Relaxed structures: Nb3W3C5

Biaxial strain was applied to Nb3W3C5 in the (001) plane. Positive strain is tensile. Indices refer to the conventional cell of the ordered crystal (Cm). The atoms and the rest of the lattice relaxed, so that the only stress is the imposed one.

Nb3W3C5 (Cm), relaxed in r2SCAN (VASP):
{"group": "Cm", "cell": {"a": 5.402, "b": 9.423, "c": 5.381, "beta": 110.07}, "sites": [["C", "2a", 0.0109, 0.5, 0.5159], ["C", "4b", 0.0095, 0.3358, 0.9996], ["C", "4b", 0.4959, 0.3368, 0.4967], ["Nb", "2a", 0.2594, 0, 0.7367], ["Nb", "4b", 0.2572, 0.173, 0.2549], ["W", "2a", 0.2265, 0.5, 0.2681], ["W", "4b", 0.2389, 0.321, 0.7385]]}

Nb3W3C5 (Cm), -1.6% biaxial strain in the (001) plane, relaxed in r2SCAN (VASP):
{"group": "Cm", "cell": {"a": 5.316, "b": 9.273, "c": 5.431, "beta": 109.54}, "sites": [["C", "2a", 0.4884, 0, 0.4849], ["C", "4b", 0.0038, 0.1647, 0.5024], ["C", "4b", 0.4919, 0.1646, 0.0009], ["Nb", "2a", 0.2431, 0.5, 0.259], ["Nb", "4b", 0.2451, 0.329, 0.7455], ["W", "2a", 0.2761, 0, 0.7439], ["W", "4b", 0.2553, 0.1768, 0.2572]]}

Nb3W3C5 (Cm), -1.6% biaxial strain in the (001) plane, relaxed in PBE (GPAW):
{"group": "Cm", "cell": {"a": 5.319, "b": 9.268, "c": 5.432, "beta": 109.43}, "sites": [["C", "2a", 0.4904, 0, 0.4875], ["C", "4b", 0.0034, 0.1645, 0.5019], ["C", "4b", 0.4931, 0.1649, 0.0009], ["Nb", "2a", 0.2421, 0.5, 0.2588], ["Nb", "4b", 0.2445, 0.3286, 0.7455], ["W", "2a", 0.2729, 0, 0.7424], ["W", "4b", 0.2563, 0.1763, 0.2574]]}

Nb3W3C5 (Cm), -0.8% biaxial strain in the (001) plane, relaxed in r2SCAN (VASP):
{"group": "Cm", "cell": {"a": 5.359, "b": 9.348, "c": 5.406, "beta": 109.81}, "sites": [["C", "2a", 0.0114, 0.5, 0.5158], ["C", "4b", 0.009, 0.3357, 0.9994], ["C", "4b", 0.4961, 0.3361, 0.497], ["Nb", "2a", 0.2578, 0, 0.7382], ["Nb", "4b", 0.2563, 0.1721, 0.2549], ["W", "2a", 0.2246, 0.5, 0.2622], ["W", "4b", 0.2417, 0.3219, 0.7406]]}

Nb3W3C5 (Cm), -0.8% biaxial strain in the (001) plane, relaxed in PBE (GPAW):
{"group": "Cm", "cell": {"a": 5.363, "b": 9.344, "c": 5.407, "beta": 109.73}, "sites": [["C", "2a", 0.0095, 0.5, 0.5131], ["C", "4b", 0.0076, 0.3353, 0.9993], ["C", "4b", 0.4966, 0.3361, 0.4977], ["Nb", "2a", 0.2586, 0, 0.7388], ["Nb", "4b", 0.2567, 0.1723, 0.255], ["W", "2a", 0.227, 0.5, 0.262], ["W", "4b", 0.2416, 0.3227, 0.7411]]}

Nb3W3C5 (Cm), +0.8% biaxial strain in the (001) plane, relaxed in r2SCAN (VASP):
{"group": "Cm", "cell": {"a": 5.446, "b": 9.499, "c": 5.358, "beta": 110.31}, "sites": [["C", "2a", 0.0103, 0.5, 0.5154], ["C", "4b", 0.0096, 0.3357, 0.9997], ["C", "4b", 0.4959, 0.3376, 0.4968], ["Nb", "2a", 0.2616, 0, 0.7358], ["Nb", "4b", 0.2581, 0.174, 0.2548], ["W", "2a", 0.2283, 0.5, 0.2729], ["W", "4b", 0.2363, 0.3204, 0.7366]]}

Nb3W3C5 (Cm), +0.8% biaxial strain in the (001) plane, relaxed in PBE (GPAW):
{"group": "Cm", "cell": {"a": 5.449, "b": 9.495, "c": 5.359, "beta": 110.27}, "sites": [["C", "2a", 0.4911, 0, 0.4868], ["C", "4b", 0.0035, 0.1627, 0.5025], ["C", "4b", 0.4918, 0.1645, 0.0004], ["Nb", "2a", 0.2386, 0.5, 0.2643], ["Nb", "4b", 0.2417, 0.326, 0.7447], ["W", "2a", 0.2714, 0, 0.7295], ["W", "4b", 0.2624, 0.1788, 0.262]]}

Nb3W3C5 (Cm), +1.6% biaxial strain in the (001) plane, relaxed in r2SCAN (VASP):
{"group": "Cm", "cell": {"a": 5.489, "b": 9.574, "c": 5.337, "beta": 110.54}, "sites": [["C", "2a", 0.49, 0, 0.4852], ["C", "4b", 0.0042, 0.1617, 0.5029], ["C", "4b", 0.4904, 0.1644, 0.0004], ["Nb", "2a", 0.2361, 0.5, 0.2647], ["Nb", "4b", 0.2413, 0.325, 0.7454], ["W", "2a", 0.2702, 0, 0.7232], ["W", "4b", 0.2659, 0.1803, 0.2647]]}

Nb3W3C5 (Cm), +1.6% biaxial strain in the (001) plane, relaxed in PBE (GPAW):
{"group": "Cm", "cell": {"a": 5.492, "b": 9.57, "c": 5.338, "beta": 110.52}, "sites": [["C", "2a", 0.0088, 0.5, 0.5129], ["C", "4b", 0.0083, 0.3354, 0.9996], ["C", "4b", 0.4964, 0.338, 0.4976], ["Nb", "2a", 0.2632, 0, 0.7349], ["Nb", "4b", 0.2589, 0.1749, 0.2552], ["W", "2a", 0.2293, 0.5, 0.2737], ["W", "4b", 0.2358, 0.3205, 0.7369]]}

Nb3W3C5 (Cm), +1.6% biaxial strain in the (001) plane, other dimensions held, relaxed in r2SCAN (VASP):
{"group": "Cm", "cell": {"a": 5.489, "b": 9.574, "c": 5.391, "beta": 110.36}, "sites": [["C", "2a", 0.0105, 0.5, 0.5153], ["C", "4b", 0.0099, 0.3356, 0.9994], ["C", "4b", 0.4954, 0.3384, 0.4969], ["Nb", "2a", 0.2654, 0, 0.7352], ["Nb", "4b", 0.2592, 0.1753, 0.2548], ["W", "2a", 0.2296, 0.5, 0.2785], ["W", "4b", 0.2326, 0.3185, 0.7344]]}

Nb3W3C5 (Cm), +1.6% biaxial strain in the (001) plane, other dimensions held, relaxed in PBE (GPAW):
{"group": "Cm", "cell": {"a": 5.492, "b": 9.57, "c": 5.393, "beta": 110.3}, "sites": [["C", "2a", 0.4906, 0, 0.4864], ["C", "4b", 0.004, 0.1619, 0.5026], ["C", "4b", 0.4912, 0.1645, 0.0005], ["Nb", "2a", 0.2358, 0.5, 0.2654], ["Nb", "4b", 0.2405, 0.3248, 0.7444], ["W", "2a", 0.2714, 0, 0.7253], ["W", "4b", 0.2653, 0.1807, 0.2639]]}
